Relaxed structures: LiBaAs

In LiBaAs, one Ba atom in 8 was replaced by Rb, Sr or Y. All runs used one cell of 24 atoms, in which the atoms and the lattice relaxed.

LiBaAs (P-6m2), relaxed in r2SCAN:
{"group": "P-6m2", "cell": {"a": 4.527, "c": 4.596}, "sites": [["As", "1e", "2/3", "1/3", 0], ["Ba", "1d", "1/3", "2/3", 0.5], ["Li", "1a", 0, 0, 0]]}

LiBaAs (P-6m2), relaxed in r2SCAN+D3(BJ):
{"group": "P-6m2", "cell": {"a": 4.493, "c": 4.56}, "sites": [["As", "1c", "1/3", "2/3", 0], ["Ba", "1f", "2/3", "1/3", 0.5], ["Li", "1a", 0, 0, 0]]}

Rb substituting for Ba in LiBaAs (P-6m2), 1 in 8, relaxed in r2SCAN:
{"group": "P-6m2", "cell": {"a": 9.079, "c": 9.217}, "sites": [["As", "2i", "2/3", "1/3", 0.2445], ["As", "6n", 0.1696, 0.3391, 0.2577], ["Ba", "1b", 0, 0, 0.5], ["Ba", "3j", 0.0043, 0.5022, 0], ["Ba", "3k", 0.5015, 0.003, 0.5], ["Li", "2h", "1/3", "2/3", 0.2584], ["Li", "6n", 0.3278, 0.1639, 0.2457], ["Rb", "1a", 0, 0, 0]]}

Rb substituting for Ba in LiBaAs (P-6m2), 1 in 8, relaxed in PBEsol:
{"group": "P-6m2", "cell": {"a": 8.983, "c": 9.05}, "sites": [["As", "2i", "2/3", "1/3", 0.2429], ["As", "6n", 0.1696, 0.3392, 0.2589], ["Ba", "1b", 0, 0, 0.5], ["Ba", "3j", 0.0055, 0.5028, 0], ["Ba", "3k", 0.5021, 0.0043, 0.5], ["Li", "2h", "1/3", "2/3", 0.2601], ["Li", "6n", 0.3281, 0.164, 0.2454], ["Rb", "1a", 0, 0, 0]]}

Rb substituting for Ba in LiBaAs (P-6m2), 1 in 8, relaxed in r2SCAN+D3(BJ):
{"group": "P-6m2", "cell": {"a": 9.008, "c": 9.14}, "sites": [["As", "2i", "2/3", "1/3", 0.2444], ["As", "6n", 0.1695, 0.3389, 0.2575], ["Ba", "1b", 0, 0, 0.5], ["Ba", "3j", 0.0046, 0.5023, 0], ["Ba", "3k", 0.5018, 0.0035, 0.5], ["Li", "2h", "1/3", "2/3", 0.2587], ["Li", "6n", 0.3278, 0.1639, 0.2453], ["Rb", "1a", 0, 0, 0]]}

Sr substituting for Ba in LiBaAs (P-6m2), 1 in 8, relaxed in r2SCAN:
{"group": "P-6m2", "cell": {"a": 9.023, "c": 9.132}, "sites": [["As", "2i", "2/3", "1/3", 0.2516], ["As", "6n", 0.1653, 0.3306, 0.2465], ["Ba", "1b", 0, 0, 0.5], ["Ba", "3j", 0.5007, 0.0013, 0], ["Ba", "3k", 0.5005, 0.001, 0.5], ["Li", "2h", "1/3", "2/3", 0.2468], ["Li", "6n", 0.3316, 0.1658, 0.2474], ["Sr", "1a", 0, 0, 0]]}

Sr substituting for Ba in LiBaAs (P-6m2), 1 in 8, relaxed in PBEsol:
{"group": "P-6m2", "cell": {"a": 8.929, "c": 8.977}, "sites": [["As", "2i", "2/3", "1/3", 0.2517], ["As", "6n", 0.1654, 0.3308, 0.2468], ["Ba", "1b", 0, 0, 0.5], ["Ba", "3j", 0.5007, 0.0014, 0], ["Ba", "3k", 0.5004, 0.0008, 0.5], ["Li", "2h", "1/3", "2/3", 0.2468], ["Li", "6n", 0.3318, 0.1659, 0.2475], ["Sr", "1a", 0, 0, 0]]}

Sr substituting for Ba in LiBaAs (P-6m2), 1 in 8, relaxed in r2SCAN+D3(BJ):
{"group": "P-6m2", "cell": {"a": 8.956, "c": 9.057}, "sites": [["As", "2i", "2/3", "1/3", 0.2517], ["As", "6n", 0.1653, 0.3305, 0.2465], ["Ba", "1b", 0, 0, 0.5], ["Ba", "3j", 0.5007, 0.0014, 0], ["Ba", "3k", 0.5003, 0.0007, 0.5], ["Li", "2h", "1/3", "2/3", 0.2466], ["Li", "6n", 0.3317, 0.1658, 0.2474], ["Sr", "1a", 0, 0, 0]]}

Y substituting for Ba in LiBaAs (P-6m2), 1 in 8, spin-polarized, relaxed in r2SCAN:
{"group": "P-6m2", "cell": {"a": 8.977, "c": 9.025}, "sites": [["As", "2i", "2/3", "1/3", 0.2531], ["As", "6n", 0.1581, 0.3161, 0.2315], ["Ba", "1b", 0, 0, 0.5], ["Ba", "3j", 0.501, 0.0021, 0], ["Ba", "3k", 0.0031, 0.5015, 0.5], ["Li", "2h", "1/3", "2/3", 0.2599], ["Li", "6n", 0.3328, 0.1664, 0.2433], ["Y", "1a", 0, 0, 0]]}

Y substituting for Ba in LiBaAs (P-6m2), 1 in 8, spin-polarized, relaxed in PBEsol:
{"group": "P-6m2", "cell": {"a": 8.865, "c": 8.872}, "sites": [["As", "2i", "2/3", "1/3", 0.2563], ["As", "6n", 0.1601, 0.3202, 0.2349], ["Ba", "1b", 0, 0, 0.5], ["Ba", "3j", 0.5029, 0.0058, 0], ["Ba", "3k", 0.5008, 0.0017, 0.5], ["Li", "2h", "1/3", "2/3", 0.2428], ["Li", "6n", 0.3317, 0.1658, 0.2415], ["Y", "1a", 0, 0, 0]]}

Y substituting for Ba in LiBaAs (P-6m2), 1 in 8, spin-polarized, relaxed in r2SCAN+D3(BJ):
{"group": "P-6m2", "cell": {"a": 8.912, "c": 8.952}, "sites": [["As", "2i", "2/3", "1/3", 0.2531], ["As", "6n", 0.1583, 0.3165, 0.232], ["Ba", "1b", 0, 0, 0.5], ["Ba", "3j", 0.5011, 0.0021, 0], ["Ba", "3k", 0.0032, 0.5016, 0.5], ["Li", "2h", "1/3", "2/3", 0.2601], ["Li", "6n", 0.3331, 0.1666, 0.2434], ["Y", "1a", 0, 0, 0]]}
